Relaxed structures: Al5P2AsN2

Hydrostatic pressure was applied to Al5P2AsN2. The atoms and the lattice relaxed at each pressure.

Al5P2AsN2 (I-4m2), relaxed in r2SCAN (our DFT code):
{"group": "I-4m2", "cell": {"a": 3.63, "c": 24.376}, "sites": [["Al", "2b", 0, 0, 0.5], ["Al", "4e", 0, 0, 0.0685], ["Al", "4e", 0, 0, 0.3131], ["As", "2c", 0, 0.5, 0.25], ["N", "4f", 0, 0.5, 0.0317], ["P", "4f", 0, 0.5, 0.6279]]}

Al5P2AsN2 (I-4m2), relaxed in vdW-DF3-opt1 (Quantum ESPRESSO):
{"group": "I-4m2", "cell": {"a": 3.647, "c": 24.371}, "sites": [["Al", "2b", 0, 0, 0.5], ["Al", "4e", 0, 0, 0.068], ["Al", "4e", 0, 0, 0.3131], ["As", "2c", 0, 0.5, 0.25], ["N", "4f", 0, 0.5, 0.0313], ["P", "4f", 0, 0.5, 0.6277]]}

Al5P2AsN2 (I-4m2), relaxed in LDA (our DFT code):
{"group": "I-4m2", "cell": {"a": 3.609, "c": 24.04}, "sites": [["Al", "2b", 0, 0, 0.5], ["Al", "4e", 0, 0, 0.0671], ["Al", "4e", 0, 0, 0.3135], ["As", "2c", 0, 0.5, 0.25], ["N", "4f", 0, 0.5, 0.0308], ["P", "4f", 0, 0.5, 0.627]]}

Al5P2AsN2 (I-4m2), relaxed in r2SCAN+D4 (our DFT code):
{"group": "I-4m2", "cell": {"a": 3.621, "c": 24.272}, "sites": [["Al", "2b", 0, 0, 0.5], ["Al", "4e", 0, 0, 0.0682], ["Al", "4e", 0, 0, 0.3131], ["As", "2c", 0, 0.5, 0.25], ["N", "4f", 0, 0.5, 0.0316], ["P", "4f", 0, 0.5, 0.6277]]}

Al5P2AsN2 (I-4m2), at 1.5 GPa, relaxed in r2SCAN (our DFT code):
{"group": "I-4m2", "cell": {"a": 3.617, "c": 24.245}, "sites": [["Al", "2b", 0, 0, 0.5], ["Al", "4e", 0, 0, 0.0682], ["Al", "4e", 0, 0, 0.3131], ["As", "2c", 0, 0.5, 0.25], ["N", "4f", 0, 0.5, 0.0316], ["P", "4f", 0, 0.5, 0.6277]]}

Al5P2AsN2 (I-4m2), at 1.5 GPa, relaxed in PBEsol (VASP):
{"group": "I-4m2", "cell": {"a": 3.626, "c": 24.07}, "sites": [["Al", "2b", 0, 0, 0.5], ["Al", "4e", 0, 0, 0.0669], ["Al", "4e", 0, 0, 0.3137], ["As", "2c", 0, 0.5, 0.25], ["N", "4f", 0, 0.5, 0.0307], ["P", "4f", 0, 0.5, 0.6268]]}

Al5P2AsN2 (I-4m2), at 1.5 GPa, relaxed in vdW-DF3-opt1 (Quantum ESPRESSO):
{"group": "I-4m2", "cell": {"a": 3.634, "c": 24.228}, "sites": [["Al", "2b", 0, 0, 0.5], ["Al", "4e", 0, 0, 0.0678], ["Al", "4e", 0, 0, 0.3131], ["As", "2c", 0, 0.5, 0.25], ["N", "4f", 0, 0.5, 0.0312], ["P", "4f", 0, 0.5, 0.6275]]}

Al5P2AsN2 (I-4m2), at 1.5 GPa, relaxed in LDA (our DFT code):
{"group": "I-4m2", "cell": {"a": 3.596, "c": 23.908}, "sites": [["Al", "2b", 0, 0, 0.5], ["Al", "4e", 0, 0, 0.0669], ["Al", "4e", 0, 0, 0.3136], ["As", "2c", 0, 0.5, 0.25], ["N", "4f", 0, 0.5, 0.0307], ["P", "4f", 0, 0.5, 0.6269]]}

Al5P2AsN2 (I-4m2), at 1.5 GPa, relaxed in r2SCAN+D4 (our DFT code):
{"group": "I-4m2", "cell": {"a": 3.609, "c": 24.142}, "sites": [["Al", "2b", 0, 0, 0.5], ["Al", "4e", 0, 0, 0.068], ["Al", "4e", 0, 0, 0.3132], ["As", "2c", 0, 0.5, 0.25], ["N", "4f", 0, 0.5, 0.0315], ["P", "4f", 0, 0.5, 0.6276]]}

Al5P2AsN2 (I-4m2), at 1.5 GPa, relaxed in HSE06 (our DFT code):
{"group": "I-4m2", "cell": {"a": 3.618, "c": 24.145}, "sites": [["Al", "2b", 0, 0, 0.5], ["Al", "4e", 0, 0, 0.0674], ["Al", "4e", 0, 0, 0.3135], ["As", "2c", 0, 0.5, 0.25], ["N", "4f", 0, 0.5, 0.031], ["P", "4f", 0, 0.5, 0.6272]]}

Al5P2AsN2 (I-4m2), at 3 GPa, relaxed in r2SCAN (our DFT code):
{"group": "I-4m2", "cell": {"a": 3.606, "c": 24.117}, "sites": [["Al", "2b", 0, 0, 0.5], ["Al", "4e", 0, 0, 0.068], ["Al", "4e", 0, 0, 0.3132], ["As", "2c", 0, 0.5, 0.25], ["N", "4f", 0, 0.5, 0.0315], ["P", "4f", 0, 0.5, 0.6276]]}

Al5P2AsN2 (I-4m2), at 3 GPa, relaxed in PBEsol (VASP):
{"group": "I-4m2", "cell": {"a": 3.614, "c": 23.938}, "sites": [["Al", "2b", 0, 0, 0.5], ["Al", "4e", 0, 0, 0.0667], ["Al", "4e", 0, 0, 0.3138], ["As", "2c", 0, 0.5, 0.25], ["N", "4f", 0, 0.5, 0.0306], ["P", "4f", 0, 0.5, 0.6267]]}

Al5P2AsN2 (I-4m2), at 3 GPa, relaxed in vdW-DF3-opt1 (Quantum ESPRESSO):
{"group": "I-4m2", "cell": {"a": 3.621, "c": 24.091}, "sites": [["Al", "2b", 0, 0, 0.5], ["Al", "4e", 0, 0, 0.0676], ["Al", "4e", 0, 0, 0.3132], ["As", "2c", 0, 0.5, 0.25], ["N", "4f", 0, 0.5, 0.0311], ["P", "4f", 0, 0.5, 0.6274]]}

Al5P2AsN2 (I-4m2), at 3 GPa, relaxed in LDA (our DFT code):
{"group": "I-4m2", "cell": {"a": 3.585, "c": 23.781}, "sites": [["Al", "2b", 0, 0, 0.5], ["Al", "4e", 0, 0, 0.0668], ["Al", "4e", 0, 0, 0.3136], ["As", "2c", 0, 0.5, 0.25], ["N", "4f", 0, 0.5, 0.0306], ["P", "4f", 0, 0.5, 0.6268]]}

Al5P2AsN2 (I-4m2), at 3 GPa, relaxed in r2SCAN+D4 (our DFT code):
{"group": "I-4m2", "cell": {"a": 3.597, "c": 24.016}, "sites": [["Al", "2b", 0, 0, 0.5], ["Al", "4e", 0, 0, 0.0678], ["Al", "4e", 0, 0, 0.3133], ["As", "2c", 0, 0.5, 0.25], ["N", "4f", 0, 0.5, 0.0313], ["P", "4f", 0, 0.5, 0.6275]]}

Al5P2AsN2 (I-4m2), at 3 GPa, relaxed in HSE06 (our DFT code):
{"group": "I-4m2", "cell": {"a": 3.607, "c": 24.018}, "sites": [["Al", "2b", 0, 0, 0.5], ["Al", "4e", 0, 0, 0.0672], ["Al", "4e", 0, 0, 0.3135], ["As", "2c", 0, 0.5, 0.25], ["N", "4f", 0, 0.5, 0.0309], ["P", "4f", 0, 0.5, 0.6271]]}

Al5P2AsN2 (I-4m2), at 6 GPa, relaxed in r2SCAN (our DFT code):
{"group": "I-4m2", "cell": {"a": 3.584, "c": 23.876}, "sites": [["Al", "2b", 0, 0, 0.5], ["Al", "4e", 0, 0, 0.0676], ["Al", "4e", 0, 0, 0.3133], ["As", "2c", 0, 0.5, 0.25], ["N", "4f", 0, 0.5, 0.0313], ["P", "4f", 0, 0.5, 0.6274]]}

Al5P2AsN2 (I-4m2), at 6 GPa, relaxed in PBEsol (VASP):
{"group": "I-4m2", "cell": {"a": 3.592, "c": 23.691}, "sites": [["Al", "2b", 0, 0, 0.5], ["Al", "4e", 0, 0, 0.0664], ["Al", "4e", 0, 0, 0.3139], ["As", "2c", 0, 0.5, 0.25], ["N", "4f", 0, 0.5, 0.0304], ["P", "4f", 0, 0.5, 0.6265]]}

Al5P2AsN2 (I-4m2), at 6 GPa, relaxed in vdW-DF3-opt1 (Quantum ESPRESSO):
{"group": "I-4m2", "cell": {"a": 3.598, "c": 23.837}, "sites": [["Al", "2b", 0, 0, 0.5], ["Al", "4e", 0, 0, 0.0672], ["Al", "4e", 0, 0, 0.3133], ["As", "2c", 0, 0.5, 0.25], ["N", "4f", 0, 0.5, 0.0309], ["P", "4f", 0, 0.5, 0.6272]]}

Al5P2AsN2 (I-4m2), at 6 GPa, relaxed in LDA (our DFT code):
{"group": "I-4m2", "cell": {"a": 3.563, "c": 23.544}, "sites": [["Al", "2b", 0, 0, 0.5], ["Al", "4e", 0, 0, 0.0664], ["Al", "4e", 0, 0, 0.3137], ["As", "2c", 0, 0.5, 0.25], ["N", "4f", 0, 0.5, 0.0304], ["P", "4f", 0, 0.5, 0.6266]]}

Al5P2AsN2 (I-4m2), at 6 GPa, relaxed in r2SCAN+D4 (our DFT code):
{"group": "I-4m2", "cell": {"a": 3.576, "c": 23.78}, "sites": [["Al", "2b", 0, 0, 0.5], ["Al", "4e", 0, 0, 0.0674], ["Al", "4e", 0, 0, 0.3134], ["As", "2c", 0, 0.5, 0.25], ["N", "4f", 0, 0.5, 0.0311], ["P", "4f", 0, 0.5, 0.6273]]}

Al5P2AsN2 (I-4m2), at 6 GPa, relaxed in HSE06 (our DFT code):
{"group": "I-4m2", "cell": {"a": 3.585, "c": 23.782}, "sites": [["Al", "2b", 0, 0, 0.5], ["Al", "4e", 0, 0, 0.0668], ["Al", "4e", 0, 0, 0.3136], ["As", "2c", 0, 0.5, 0.25], ["N", "4f", 0, 0.5, 0.0307], ["P", "4f", 0, 0.5, 0.6269]]}
